Relaxed structures: Al2PAs

One point defect at a time was put into Al2PAs: Al vacancy (next to 3 As and 1 P); As-on-P antisite; H interstitial. The perfect cell has 32 atoms. Its lattice was held, and the atoms relaxed.

A neutral Al vacancy (next to 3 As and 1 P) in Al2PAs (Pmn21), 32-atom cell, spin-polarized, relaxed in PBEsol:
31
Lattice="-7.88 0 -5.5664 7.88 0 -5.5664 0 -7.8812 -5.5664" pbc="T T T"
Al -1.926 -6.858 -13.919
Al 1.926 -6.858 -13.919
As -3.946 -6.878 -12.537
As 3.946 -6.878 -12.537
P 0 -3.001 -12.526
As 0 -7.022 -12.387
Al 0 -1.04 -11.174
Al -3.947 -4.875 -11.089
Al 0 -4.921 -11.097
Al 3.947 -4.875 -11.089
P -5.92 -4.897 -9.725
P -1.967 -4.886 -9.743
P 1.967 -4.886 -9.743
P 5.92 -4.897 -9.725
As -2.003 -1.01 -9.732
As 2.003 -1.01 -9.732
Al -1.941 -6.863 -8.433
Al 1.941 -6.863 -8.433
Al -5.933 -2.97 -8.334
Al -1.94 -2.993 -8.273
Al 1.94 -2.993 -8.273
Al 5.933 -2.97 -8.334
P -3.944 -2.977 -6.973
P 3.944 -2.977 -6.973
As 0 -6.847 -6.945
P 0 -2.919 -6.91
Al -3.861 -1.037 -5.613
Al 3.861 -1.037 -5.613
Al 0 -4.819 -5.516
As -1.78 -1.001 -4.271
As 1.78 -1.001 -4.271

A neutral As-on-P antisite in Al2PAs (Pmn21), 32-atom cell, relaxed in PBEsol:
32
Lattice="-7.88 0 -5.5664 7.88 0 -5.5664 0 -7.8812 -5.5664" pbc="T T T"
Al -1.974 -6.841 -13.957
Al 1.974 -6.841 -13.957
As -3.94 -6.867 -12.521
As 0 -6.881 -12.523
As 3.94 -6.867 -12.521
As 0 -2.987 -12.529
Al -3.936 -4.88 -11.093
Al 0 -4.923 -11.053
Al 3.936 -4.88 -11.093
Al 0 -0.986 -11.143
P -5.903 -4.902 -9.755
P 5.903 -4.902 -9.755
P -1.978 -4.901 -9.733
P 1.978 -4.901 -9.733
As -1.98 -1.008 -9.727
As 1.98 -1.008 -9.727
Al -1.975 -6.847 -8.39
Al 1.975 -6.847 -8.39
Al -5.859 -3.006 -8.34
Al -1.962 -3.007 -8.304
Al 1.962 -3.007 -8.304
Al 5.859 -3.006 -8.34
As 0 -6.85 -6.956
P -3.924 -2.988 -6.959
P 0 -2.987 -6.96
P 3.924 -2.988 -6.959
Al -3.943 -1.034 -5.618
Al 0 -1.044 -5.614
Al 3.943 -1.034 -5.618
Al 0 -4.867 -5.522
As -1.976 -1.006 -4.182
As 1.976 -1.006 -4.182

A neutral H interstitial in Al2PAs (Pmn21), 32-atom cell, spin-polarized, relaxed in PBEsol:
33
Lattice="-7.88 0 -5.5664 7.88 0 -5.5664 0 -7.8812 -5.5664" pbc="T T T"
H -1.97 -7.83 -14.739
Al 1.993 -6.807 -14.048
Al -1.97 -6.246 -13.617
As 3.943 -6.835 -12.586
P 0.01 -2.992 -12.618
As -4.017 -6.86 -12.544
As 0.077 -6.86 -12.544
Al 0.084 -1.036 -11.321
Al 3.917 -4.851 -11.156
Al -3.946 -4.851 -11.15
Al 0.006 -4.851 -11.15
As -1.97 -1.275 -9.99
P 5.91 -4.804 -9.865
P -5.906 -4.852 -9.802
P -1.97 -4.896 -9.828
P 1.966 -4.852 -9.802
As 1.973 -0.987 -9.795
Al -1.97 -6.811 -8.455
Al 1.947 -6.807 -8.482
Al -5.904 -2.973 -8.367
Al 1.964 -2.973 -8.367
Al 5.91 -2.973 -8.37
Al -1.97 -3.091 -8.315
P 3.93 -2.992 -7.052
As -0.003 -6.835 -7.02
P -3.946 -2.966 -7.019
P 0.006 -2.966 -7.019
Al 3.856 -1.036 -5.754
Al -3.933 -1.038 -5.657
Al -0.007 -1.038 -5.657
Al 0.023 -4.851 -5.589
As -1.97 -0.975 -4.221
As 1.967 -0.987 -4.229
